Relaxed structures: Ta3Ru4Al

Films of Ta3Ru4Al with (110) faces were cut to different thicknesses. Each has the bulk's composition, and bare surfaces. Indices refer to the conventional cell of the ordered crystal (P4/mmm). The in-plane lattice was held at the bulk's, and all atoms relaxed.

The (110) surface of Ta3Ru4Al (P4/mmm), 4.3 Å film, relaxed in r2SCAN:
16
Lattice="12.8572 0 0 0 4.3454 0 0 0 15.1603" pbc="T T F"
Ta 0 2.173 6.489
Ta 3.333 2.173 6.502
Al 6.429 2.173 6.525
Ta 9.524 2.173 6.502
Ru 1.589 0 6.632
Ru 4.766 0 6.603
Ru 8.091 0 6.603
Ru 11.268 0 6.632
Ru 1.589 2.173 8.528
Ru 11.268 2.173 8.528
Al 6.429 0 8.636
Ru 4.766 2.173 8.557
Ru 8.091 2.173 8.557
Ta 0 0 8.671
Ta 3.333 0 8.658
Ta 9.524 0 8.658

The (110) surface of Ta3Ru4Al (P4/mmm), 4.3 Å film, relaxed in PBEsol:
16
Lattice="12.7773 0 0 0 4.3279 0 0 0 15.1603" pbc="T T F"
Ta 0 2.164 6.496
Ta 3.316 2.164 6.504
Al 6.389 2.164 6.492
Ta 9.462 2.164 6.504
Ru 1.588 0 6.639
Ru 4.752 0 6.611
Ru 8.025 0 6.611
Ru 11.19 0 6.639
Ru 1.588 2.164 8.522
Ru 4.752 2.164 8.55
Ru 8.025 2.164 8.55
Ru 11.19 2.164 8.522
Ta 0 0 8.664
Ta 3.316 0 8.656
Al 6.389 0 8.669
Ta 9.462 0 8.656

The (110) surface of Ta3Ru4Al (P4/mmm), 6.5 Å film, relaxed in r2SCAN:
24
Lattice="12.8572 0 0 0 4.3454 0 0 0 17.3206" pbc="T T F"
Ta 0 2.173 6.382
Ta 3.368 2.173 6.4
Al 6.429 2.173 6.381
Ta 9.49 2.173 6.4
Ru 1.61 0 6.612
Ru 4.834 0 6.626
Ru 8.023 0 6.626
Ru 11.247 0 6.612
Ta 0 0 8.66
Ta 3.282 0 8.66
Al 6.429 0 8.66
Ta 9.575 0 8.66
Ru 1.563 2.173 8.66
Ru 4.74 2.173 8.66
Ru 8.117 2.173 8.66
Ru 11.294 2.173 8.66
Ru 1.61 0 10.708
Ru 4.834 0 10.695
Ru 8.023 0 10.695
Ru 11.247 0 10.708
Ta 0 2.173 10.938
Ta 3.368 2.173 10.921
Al 6.429 2.173 10.939
Ta 9.49 2.173 10.921

The (110) surface of Ta3Ru4Al (P4/mmm), 6.5 Å film, relaxed in PBEsol:
24
Lattice="12.7773 0 0 0 4.3279 0 0 0 17.3206" pbc="T T F"
Ta 0 2.164 6.399
Ta 3.346 2.164 6.414
Al 6.389 2.164 6.369
Ta 9.432 2.164 6.414
Ru 1.603 0 6.62
Ru 4.808 0 6.633
Ru 7.97 0 6.633
Ru 11.175 0 6.62
Ta 0 0 8.66
Ta 3.259 0 8.66
Al 6.389 0 8.66
Ta 9.518 0 8.66
Ru 1.556 2.164 8.66
Ru 4.724 2.164 8.66
Ru 8.053 2.164 8.66
Ru 11.221 2.164 8.66
Ru 1.603 0 10.701
Ru 4.808 0 10.688
Ru 7.97 0 10.688
Ru 11.175 0 10.701
Ta 0 2.164 10.921
Ta 3.346 2.164 10.906
Ta 9.432 2.164 10.906
Al 6.389 2.164 10.951

The (110) surface of Ta3Ru4Al (P4/mmm), 8.6 Å film, relaxed in r2SCAN:
32
Lattice="12.8572 0 0 0 4.3454 0 0 0 19.4808" pbc="T T F"
Ta 0 2.173 6.313
Ta 3.355 2.173 6.355
Al 6.429 2.173 6.379
Ta 9.502 2.173 6.355
Ru 1.6 0 6.593
Ru 4.833 0 6.615
Ru 8.025 0 6.615
Ru 11.257 0 6.593
Ta 0 0 8.576
Ta 3.31 0 8.586
Ta 9.547 0 8.586
Ru 1.595 2.173 8.625
Ru 11.262 2.173 8.625
Al 6.429 0 8.66
Ru 4.796 2.173 8.656
Ru 8.061 2.173 8.656
Ru 4.796 0 10.825
Ru 8.061 0 10.825
Al 6.429 2.173 10.821
Ru 1.595 0 10.855
Ru 11.262 0 10.855
Ta 0 2.173 10.905
Ta 3.31 2.173 10.895
Ta 9.547 2.173 10.895
Ru 1.6 2.173 12.888
Ru 4.833 2.173 12.866
Ru 8.025 2.173 12.866
Ru 11.257 2.173 12.888
Ta 3.355 0 13.126
Al 6.429 0 13.102
Ta 9.502 0 13.126
Ta 0 0 13.167

The (110) surface of Ta3Ru4Al (P4/mmm), 8.6 Å film, relaxed in PBEsol:
32
Lattice="12.7773 0 0 0 4.3279 0 0 0 19.4808" pbc="T T F"
Ta 0 2.164 6.348
Ta 3.325 2.164 6.387
Al 6.389 2.164 6.373
Ta 9.452 2.164 6.387
Ru 1.591 0 6.597
Ru 4.808 0 6.626
Ru 7.969 0 6.626
Ru 11.186 0 6.597
Ta 0 0 8.591
Ta 3.288 0 8.598
Ta 9.49 0 8.598
Ru 1.592 2.164 8.625
Ru 11.185 2.164 8.625
Al 6.389 0 8.666
Ru 4.779 2.164 8.659
Ru 7.998 2.164 8.659
Ru 4.779 0 10.822
Ru 7.998 0 10.822
Al 6.389 2.164 10.815
Ru 1.592 0 10.856
Ru 11.185 0 10.856
Ta 0 2.164 10.89
Ta 3.288 2.164 10.883
Ta 9.49 2.164 10.883
Ru 1.591 2.164 12.884
Ru 4.808 2.164 12.855
Ru 7.969 2.164 12.855
Ru 11.186 2.164 12.884
Ta 0 0 13.132
Ta 3.325 0 13.093
Al 6.389 0 13.108
Ta 9.452 0 13.093

The (110) surface of Ta3Ru4Al (P4/mmm), 10.8 Å film, relaxed in r2SCAN:
40
Lattice="12.8572 0 0 0 4.3454 0 0 0 21.6411" pbc="T T F"
Ta 0 2.173 6.324
Ta 3.349 2.173 6.349
Ta 9.508 2.173 6.349
Al 6.429 2.173 6.351
Ru 1.61 0 6.579
Ru 4.85 0 6.61
Ru 8.007 0 6.61
Ru 11.247 0 6.579
Ta 0 0 8.564
Ta 3.315 0 8.557
Ta 9.542 0 8.557
Ru 1.631 2.173 8.617
Ru 11.227 2.173 8.617
Al 6.429 0 8.662
Ru 4.829 2.173 8.659
Ru 8.028 2.173 8.659
Ru 1.632 0 10.821
Ru 4.844 0 10.821
Ru 8.014 0 10.821
Ru 11.226 0 10.821
Ta 0 2.173 10.821
Ta 3.319 2.173 10.821
Al 6.429 2.173 10.821
Ta 9.538 2.173 10.821
Al 6.429 0 12.979
Ru 1.631 2.173 13.024
Ru 4.829 2.173 12.982
Ru 8.028 2.173 12.982
Ru 11.227 2.173 13.024
Ta 0 0 13.077
Ta 3.315 0 13.084
Ta 9.542 0 13.084
Ru 4.85 0 15.031
Ru 8.007 0 15.031
Ru 1.61 0 15.062
Ru 11.247 0 15.062
Ta 0 2.173 15.317
Ta 3.349 2.173 15.292
Al 6.429 2.173 15.29
Ta 9.508 2.173 15.292

The (110) surface of Ta3Ru4Al (P4/mmm), 10.8 Å film, relaxed in PBEsol:
40
Lattice="12.7773 0 0 0 4.3279 0 0 0 21.6411" pbc="T T F"
Ta 0 2.164 6.376
Ta 3.326 2.164 6.386
Al 6.389 2.164 6.352
Ta 9.452 2.164 6.386
Ru 1.601 0 6.599
Ru 4.826 0 6.626
Ru 7.952 0 6.626
Ru 11.176 0 6.599
Ta 0 0 8.599
Ta 3.295 0 8.579
Ta 9.482 0 8.579
Ru 1.632 2.164 8.625
Ru 11.145 2.164 8.625
Al 6.389 0 8.671
Ru 4.815 2.164 8.665
Ru 7.962 2.164 8.665
Ru 1.632 0 10.821
Ru 4.825 0 10.821
Ru 7.952 0 10.821
Ru 11.145 0 10.821
Ta 0 2.164 10.821
Ta 3.302 2.164 10.821
Al 6.389 2.164 10.821
Ta 9.475 2.164 10.821
Ta 0 0 13.042
Al 6.389 0 12.97
Ru 1.632 2.164 13.017
Ru 4.815 2.164 12.976
Ru 7.962 2.164 12.976
Ru 11.145 2.164 13.017
Ta 3.295 0 13.063
Ta 9.482 0 13.063
Ru 1.601 0 15.043
Ru 4.826 0 15.015
Ru 7.952 0 15.015
Ru 11.176 0 15.043
Ta 0 2.164 15.265
Ta 3.326 2.164 15.256
Al 6.389 2.164 15.289
Ta 9.452 2.164 15.256
